Relaxed structures: Zr2Te

One point defect at a time was put into Zr2Te: Zr vacancy (next to 5 Te and 8 Zr); Te vacancy (site 2 of 2); Zr-on-Te antisite (site 2 of 2). The perfect cell has 36 atoms. Its lattice was held, and the atoms relaxed.

A neutral Zr vacancy (next to 5 Te and 8 Zr) in Zr2Te (C2/m), 36-atom cell, relaxed in r2SCAN:
35
Lattice="-7.7239 -5.7708 -0.005 7.7239 -5.7708 0.005 -0.0112 0 10.1827" pbc="T T T"
Zr -4.476 -5.846 1.259
Zr 3.247 -3.772 1.264
Te -2.227 -7.694 1.468
Te 5.317 -5.787 1.508
Te -2.407 -3.831 1.503
Te 1.054 -1.924 1.917
Te 1.202 -9.607 1.975
Te 1.202 -5.782 1.975
Zr -1.511 -9.623 3.598
Zr -1.511 -5.766 3.598
Zr -1.59 -1.924 3.634
Zr -4.134 -7.694 3.909
Zr 3.592 -5.706 3.98
Zr -4.132 -3.912 3.975
Zr 1.24 -7.694 4.15
Zr -6.544 -5.785 4.153
Zr 1.18 -3.833 4.158
Zr -1.217 -7.694 5.983
Zr 6.482 -5.779 6.024
Zr -1.242 -3.839 6.019
Zr 4.123 -7.694 6.185
Zr -3.621 -5.802 6.259
Zr 4.103 -3.816 6.264
Zr 1.542 -9.599 6.545
Zr 1.542 -5.79 6.545
Zr 1.518 -1.924 6.552
Te -1.11 -9.593 8.228
Te -1.11 -5.795 8.228
Te -1.177 -1.924 8.267
Te 2.383 -7.694 8.722
Te -5.487 -5.785 8.712
Te 2.237 -3.833 8.717
Zr -3.265 -7.694 8.904
Zr 4.497 -5.657 8.914
Zr -3.227 -3.961 8.909

A neutral Zr vacancy (next to 5 Te and 8 Zr) in Zr2Te (C2/m), 36-atom cell, relaxed in PBEsol:
35
Lattice="-7.6089 -5.5943 0.0063 7.6089 -5.5943 -0.0063 -0.0259 0 10.1459" pbc="T T T"
Te -2.062 -7.459 1.342
Zr -4.357 -5.699 1.292
Zr 3.252 -3.625 1.285
Te 5.352 -5.61 1.4
Te -2.257 -3.714 1.407
Te 1.063 -1.865 1.946
Te 1.266 -9.303 2.007
Te 1.266 -5.615 2.007
Zr -1.402 -9.316 3.46
Zr -1.402 -5.602 3.46
Zr -1.518 -1.865 3.519
Zr -3.947 -7.459 3.848
Zr 3.699 -5.522 3.909
Zr -3.91 -3.802 3.915
Zr 1.304 -7.459 4.217
Zr -6.371 -5.616 4.216
Zr 1.238 -3.707 4.21
Zr -1.277 -7.459 5.889
Zr 6.296 -5.595 5.915
Zr -1.313 -3.729 5.921
Zr 3.927 -7.459 6.248
Zr -3.71 -5.598 6.303
Zr 3.899 -3.725 6.297
Zr 1.438 -9.302 6.638
Zr 1.438 -5.616 6.638
Zr 1.402 -1.865 6.642
Te -1.165 -9.305 8.159
Te -1.165 -5.613 8.159
Te -1.2 -1.865 8.195
Zr -3.304 -7.459 8.844
Te 2.175 -7.459 8.791
Te -5.539 -5.598 8.788
Zr 4.341 -5.536 8.845
Te 2.07 -3.726 8.782
Zr -3.267 -3.788 8.851

A neutral Te vacancy (site 2 of 2) in Zr2Te (C2/m), 36-atom cell, relaxed in r2SCAN:
35
Lattice="-7.7239 -5.7708 -0.005 7.7239 -5.7708 0.005 -0.0112 0 10.1827" pbc="T T T"
Zr 3.257 -7.694 1.221
Zr -4.445 -5.763 1.229
Zr 3.279 -3.855 1.234
Te -2.253 -7.694 1.514
Te 5.461 -5.78 1.472
Te -2.263 -3.838 1.467
Te 1.136 -9.622 1.925
Te 1.136 -5.767 1.925
Te 1.156 -1.924 1.923
Zr -1.52 -9.658 3.693
Zr -1.52 -5.73 3.693
Zr -1.547 -1.924 3.668
Zr -4.13 -3.85 3.949
Zr -4.115 -7.694 3.959
Zr 3.594 -5.768 3.954
Zr -6.521 -5.777 4.147
Zr 1.205 -7.694 4.162
Zr 1.203 -3.841 4.152
Zr -1.199 -7.694 6.067
Zr 6.506 -5.883 6.097
Zr -1.218 -3.734 6.092
Zr 4.111 -7.694 6.217
Zr -3.58 -5.782 6.234
Zr 4.144 -3.836 6.239
Zr 1.508 -9.636 6.527
Zr 1.508 -5.753 6.527
Zr 1.587 -1.924 6.482
Te -1.146 -9.696 8.278
Te -1.146 -5.693 8.278
Te 2.214 -7.694 8.673
Te -5.487 -5.807 8.679
Te 2.237 -3.811 8.683
Zr -3.24 -7.694 8.932
Zr 4.4 -5.778 8.897
Zr -3.324 -3.84 8.892

A neutral Te vacancy (site 2 of 2) in Zr2Te (C2/m), 36-atom cell, relaxed in PBEsol:
35
Lattice="-7.6089 -5.5943 0.0063 7.6089 -5.5943 -0.0063 -0.0259 0 10.1459" pbc="T T T"
Zr 3.256 -7.459 1.232
Zr -4.331 -5.581 1.272
Zr 3.278 -3.743 1.265
Te -2.114 -7.459 1.441
Te 5.498 -5.605 1.353
Te -2.111 -3.719 1.359
Te 1.142 -9.323 1.952
Te 1.142 -5.595 1.952
Te 1.166 -1.865 1.965
Zr -1.457 -1.865 3.522
Zr -1.447 -9.382 3.587
Zr -1.447 -5.537 3.587
Zr 3.651 -5.583 3.837
Zr -3.958 -3.741 3.843
Zr -3.956 -7.459 3.9
Zr 1.261 -7.459 4.224
Zr -6.374 -5.593 4.208
Zr 1.235 -3.73 4.202
Zr -1.258 -7.459 5.994
Zr 6.316 -5.725 6.004
Zr -1.293 -3.598 6.01
Zr 3.896 -7.459 6.221
Zr -3.648 -5.607 6.277
Zr 3.961 -3.717 6.271
Zr 1.403 -9.35 6.618
Zr 1.403 -5.568 6.618
Zr 1.466 -1.865 6.564
Te -1.17 -9.4 8.211
Te -1.17 -5.518 8.211
Te 2.054 -7.459 8.725
Te 2.104 -3.698 8.746
Te -5.505 -5.626 8.752
Zr 4.288 -5.622 8.818
Zr -3.321 -3.702 8.824
Zr -3.242 -7.459 8.884

A neutral Zr-on-Te antisite (site 2 of 2) in Zr2Te (C2/m), 36-atom cell, relaxed in r2SCAN:
36
Lattice="-7.7239 -5.7708 -0.005 7.7239 -5.7708 0.005 -0.0112 0 10.1827" pbc="T T T"
Zr 3.296 -7.694 1.182
Zr -4.425 -5.745 1.212
Zr 3.299 -3.873 1.217
Te 5.524 -5.774 1.394
Te -2.2 -3.844 1.389
Te -2.237 -7.694 1.47
Te 1.128 -1.924 1.827
Te 1.161 -9.613 1.909
Te 1.161 -5.776 1.909
Zr -1.522 -1.924 3.598
Zr -1.497 -9.663 3.652
Zr -1.497 -5.726 3.652
Zr -4.089 -7.694 3.907
Zr 3.627 -5.796 3.905
Zr -4.097 -3.822 3.9
Zr 1.214 -7.694 4.141
Zr -6.497 -5.787 4.111
Zr 1.227 -3.831 4.116
Zr -1.222 -7.694 6.015
Zr 6.542 -5.916 6.102
Zr -1.182 -3.702 6.097
Zr -3.617 -5.763 6.203
Zr 4.107 -3.855 6.208
Zr 4.151 -7.694 6.288
Zr 1.496 -9.628 6.503
Zr 1.496 -5.761 6.503
Zr 1.534 -1.924 6.467
Te -1.192 -9.693 8.227
Te -1.192 -5.696 8.227
Te 2.128 -7.694 8.651
Te -5.568 -5.834 8.67
Te 2.156 -3.784 8.675
Zr -3.28 -7.694 8.882
Zr 4.322 -5.781 8.867
Zr -3.401 -3.837 8.862
Zr -1.056 -1.924 9.354

A neutral Zr-on-Te antisite (site 2 of 2) in Zr2Te (C2/m), 36-atom cell, relaxed in PBEsol:
36
Lattice="-7.6089 -5.5943 0.0063 7.6089 -5.5943 -0.0063 -0.0259 0 10.1459" pbc="T T T"
Zr 3.305 -7.459 1.195
Zr -4.312 -5.566 1.241
Zr 3.297 -3.757 1.235
Te 5.547 -5.577 1.287
Te -2.062 -3.747 1.294
Te -2.098 -7.459 1.398
Te 1.149 -1.865 1.84
Te 1.177 -9.312 1.945
Te 1.177 -5.606 1.945
Zr -1.425 -1.865 3.446
Zr -1.415 -9.374 3.545
Zr -1.415 -5.545 3.545
Zr -3.939 -7.459 3.846
Zr 3.687 -5.607 3.807
Zr -3.922 -3.717 3.813
Zr 1.252 -7.459 4.204
Zr -6.357 -5.624 4.161
Zr 1.252 -3.7 4.155
Zr -1.297 -7.459 5.945
Zr 6.337 -5.751 6.006
Zr -1.272 -3.573 6.012
Zr -3.701 -5.602 6.248
Zr 3.908 -3.722 6.242
Zr 3.931 -7.459 6.271
Zr 1.384 -9.35 6.582
Zr 1.384 -5.568 6.582
Zr 1.403 -1.865 6.558
Te -1.213 -9.402 8.165
Te -1.213 -5.516 8.165
Te 1.993 -7.459 8.708
Te -5.595 -5.652 8.75
Te 2.013 -3.672 8.743
Zr -3.282 -7.459 8.839
Zr 4.222 -5.616 8.798
Zr -3.387 -3.708 8.805
Zr -0.98 -1.865 9.305
